Computed properties of MgZnIn4S8 (F-43m)

This crystal was built from MgIn2S4 (Fd-3m) by replacing 50% of the Mg by Zn in an ordered pattern.

Method
The geometry is from PBE (Quantum ESPRESSO, 50 Ry cutoff) under symmetry constraints. Single-point runs followed with the hybrid HSE06 (VASP) and rSCAN (GPAW). Values from the machine-learned potential SevenNet-0 follow a separate relaxation.

Computing times, on virtual CPUs of a shared server
Method | k-points | One run
PBE (Quantum ESPRESSO) | 4×4×4 | 2 min on 6 CPUs
rSCAN (GPAW) | 4×4×4 | not given
HSE06 (VASP) | 2×2×2 | not given
SevenNet-0 | n/a | under 1 s on 1 CPU
One run is the wall time to compute the 14-atom cell from scratch, at fixed geometry with those k-points, plus any analysis of its bands, orbitals and charges, which differs between methods.

The formation energy's elemental references include the S8 molecule.

Structure
Cubic, F-43m (No. 216), with a = 10.809 Å
Zn 4b (0, 0, 1/2)
Mg 4c (1/4, 1/4, 1/4)
S 16e (0.1181, 0.1181, 0.1181), 16e (0.1296, 0.1296, 0.6296)
In 16e (0.1248, 0.1248, 0.8752)

Mg has 4 S at 2.47 Å; Zn has 4 S at 2.43 Å; In has 6 S at 2.63 to 2.66 Å.

Properties
Property | Method and value
Band gap (eV) | PBE gives 1.30, HSE06 gives 2.38, rSCAN gives 1.84
Formation energy (eV/atom) | PBE gives −0.724, SevenNet-0 gives −0.700
Volume per atom (Å³) | PBE gives 22.55, SevenNet-0 gives 22.59
Bulk modulus (GPa) | SevenNet-0 gives 62
Harmonic-mean electron mass (m_e) | PBE gives 0.131
Shear modulus (GPa) | SevenNet-0 gives 19
Debye temperature from elasticity (K) | SevenNet-0 gives 252

In PBE the gap is nearly direct; the valence edge is mainly S p; the conduction edge is mainly In s, Zn s and S s.

Stability
At 0 K, PBE finds no imaginary vibration at the zone centre.